Relaxed structures: Ti2SnN

The outermost plane of Sn on both faces of a (11-20) film of Ti2SnN was replaced by Si, Ge or Pb. The film has 20 atoms in its cell. They relaxed, at the in-plane lattice that an earlier step gave it.

A (11-20) film of Ti2SnN, about 8 Å thick (on the ordered crystal's own axes), relaxed in PBEsol:
20
Lattice="7.0625 -0.0002 0 -1.3379 5.1536 0 0 0 19.148" pbc="T T F"
Sn 4.655 0.371 6.274
Ti -0.615 2.667 6.613
Ti 1.893 1.191 6.655
N -0.058 4.52 6.669
Sn 3.933 2.899 7.817
Ti 7.004 0.004 8.049
N 0.601 1.989 8.052
Ti 1.271 3.983 8.075
Sn 4.569 0.359 9.574
Ti 1.887 1.417 9.574
Ti 6.38 2.589 9.574
N -0.088 4.57 9.574
Ti 7.004 0.004 11.099
N 0.601 1.989 11.096
Ti 1.271 3.983 11.073
Sn 3.933 2.899 11.331
Ti 1.893 1.191 12.493
Ti -0.615 2.667 12.535
N -0.058 4.52 12.479
Sn 4.655 0.371 12.874

A (11-20) film of Ti2SnN, about 8 Å thick (on the ordered crystal's own axes), relaxed in r2SCAN:
20
Lattice="7.0625 -0.0002 0 -1.3379 5.1536 0 0 0 19.148" pbc="T T F"
Sn 4.659 0.375 6.207
Ti 1.887 1.194 6.619
Ti -0.596 2.658 6.559
N -0.06 4.517 6.653
Sn 3.94 2.892 7.778
N 0.591 1.989 8.04
Ti 5.657 5.151 8.029
Ti 1.277 3.992 8.06
Sn 4.568 0.361 9.574
Ti 1.895 1.432 9.574
Ti 6.368 2.589 9.574
N -0.099 4.574 9.574
N 0.591 1.989 11.108
Ti 1.277 3.992 11.088
Ti 5.657 5.151 11.119
Sn 3.94 2.892 11.37
Ti 1.887 1.194 12.529
N -0.06 4.517 12.495
Ti -0.596 2.658 12.589
Sn 4.659 0.375 12.941

A (11-20) film of Ti2SnN, about 8 Å thick (on the ordered crystal's own axes), with Si for the outermost Sn, spin-polarized, relaxed in PBEsol:
20
Lattice="7.0625 -0.0002 0 -1.3379 5.1536 0 0 0 19.6027" pbc="T T F"
Si 4.621 0.455 6.906
Ti 1.97 1.138 6.906
Ti -0.648 2.622 6.877
N -0.061 4.488 6.89
Sn 3.916 2.938 8.023
N 0.621 1.979 8.267
Ti 1.293 3.996 8.288
Ti 5.642 5.151 8.25
Sn 4.565 0.39 9.801
Ti 1.875 1.397 9.801
Ti 6.384 2.604 9.801
N -0.091 4.567 9.801
N 0.621 1.979 11.336
Ti 1.293 3.996 11.314
Ti 5.642 5.151 11.353
Sn 3.916 2.938 11.58
Si 4.621 0.455 12.697
Ti 1.97 1.138 12.697
Ti -0.648 2.622 12.725
N -0.061 4.488 12.713

A (11-20) film of Ti2SnN, about 8 Å thick (on the ordered crystal's own axes), with Si for the outermost Sn, spin-polarized, relaxed in r2SCAN (doubtful):
20
Lattice="7.0625 -0.0002 0 -1.3379 5.1536 0 0 0 19.6027" pbc="T T F"
Ti -0.634 2.607 6.846
Si 4.624 0.468 6.861
Ti 1.983 1.14 6.865
N -0.063 4.487 6.881
Sn 3.915 2.939 7.981
N 0.615 1.973 8.25
Ti 5.629 5.139 8.231
Ti 1.303 4.005 8.281
Sn 4.561 0.398 9.801
Ti 1.881 1.406 9.801
Ti 6.359 2.606 9.801
N -0.102 4.564 9.801
Ti 1.303 4.005 11.322
N 0.615 1.973 11.353
Ti 5.629 5.139 11.372
Sn 3.915 2.939 11.622
Si 4.624 0.468 12.742
Ti 1.983 1.14 12.737
N -0.063 4.487 12.722
Ti -0.634 2.607 12.757

A (11-20) film of Ti2SnN, about 8 Å thick (on the ordered crystal's own axes), with Ge for the outermost Sn, spin-polarized, relaxed in PBEsol:
20
Lattice="7.0625 -0.0002 0 -1.3379 5.1536 0 0 0 19.6027" pbc="T T F"
Ge 4.631 0.449 6.795
Ti 1.954 1.149 6.907
Ti -0.64 2.632 6.866
N -0.059 4.494 6.888
Sn 3.921 2.929 8.04
N 0.613 1.98 8.269
Ti 1.287 3.99 8.292
Ti 5.648 5.15 8.255
Sn 4.563 0.385 9.801
Ti 1.873 1.399 9.801
Ti 6.386 2.598 9.801
N -0.092 4.565 9.801
N 0.613 1.98 11.333
Ti 1.287 3.99 11.311
Ti 5.648 5.15 11.347
Sn 3.921 2.929 11.563
Ti 1.954 1.149 12.696
Ti -0.64 2.632 12.737
N -0.059 4.494 12.714
Ge 4.631 0.449 12.808

A (11-20) film of Ti2SnN, about 8 Å thick (on the ordered crystal's own axes), with Ge for the outermost Sn, spin-polarized, relaxed in r2SCAN (doubtful):
20
Lattice="7.0625 -0.0002 0 -1.3379 5.1536 0 0 0 19.6027" pbc="T T F"
Ge 4.632 0.467 6.746
Ti -0.628 2.618 6.836
Ti 1.969 1.149 6.867
N -0.061 4.493 6.878
Sn 3.921 2.931 8
Ti 5.636 5.137 8.237
N 0.609 1.974 8.251
Ti 1.297 3.997 8.287
Sn 4.558 0.392 9.801
Ti 1.88 1.407 9.801
Ti 6.36 2.597 9.801
N -0.105 4.561 9.801
Ti 1.297 3.997 11.316
N 0.609 1.974 11.351
Ti 5.636 5.137 11.366
Sn 3.921 2.931 11.603
Ti 1.969 1.149 12.736
N -0.061 4.493 12.725
Ti -0.628 2.618 12.767
Ge 4.632 0.467 12.857

A (11-20) film of Ti2SnN, about 8 Å thick (on the ordered crystal's own axes), with Pb for the outermost Sn, relaxed in PBEsol:
20
Lattice="7.0625 -0.0002 0 -1.3379 5.1536 0 0 0 19.6027" pbc="T T F"
Pb 4.668 0.352 6.343
Ti -0.603 2.681 6.833
Ti 1.873 1.204 6.88
N -0.053 4.53 6.9
Sn 3.937 2.886 8.036
Ti 7.008 0.009 8.283
N 0.593 1.991 8.283
Ti 1.264 3.975 8.315
Sn 4.569 0.35 9.801
Ti 1.891 1.423 9.801
Ti 6.372 2.584 9.801
N -0.091 4.571 9.801
Ti 7.008 0.009 11.319
N 0.593 1.991 11.32
Ti 1.264 3.975 11.288
Sn 3.937 2.886 11.567
Ti 1.873 1.204 12.723
N -0.053 4.53 12.703
Ti -0.603 2.681 12.77
Pb 4.668 0.352 13.26

A (11-20) film of Ti2SnN, about 8 Å thick (on the ordered crystal's own axes), with Pb for the outermost Sn, relaxed in r2SCAN:
20
Lattice="7.0625 -0.0002 0 -1.3379 5.1536 0 0 0 19.6027" pbc="T T F"
Pb 4.672 0.361 6.261
Ti 1.869 1.206 6.843
Ti -0.583 2.674 6.777
N -0.053 4.527 6.885
Sn 3.944 2.879 7.993
Ti 6.998 0.004 8.263
N 0.583 1.991 8.27
Ti 1.269 3.979 8.304
Sn 4.566 0.351 9.801
Ti 1.901 1.438 9.801
Ti 6.358 2.581 9.801
N -0.104 4.572 9.801
Ti 6.998 0.004 11.339
N 0.583 1.991 11.333
Ti 1.269 3.979 11.299
Sn 3.944 2.879 11.609
N -0.053 4.527 12.718
Ti 1.869 1.206 12.76
Ti -0.583 2.674 12.825
Pb 4.672 0.361 13.342
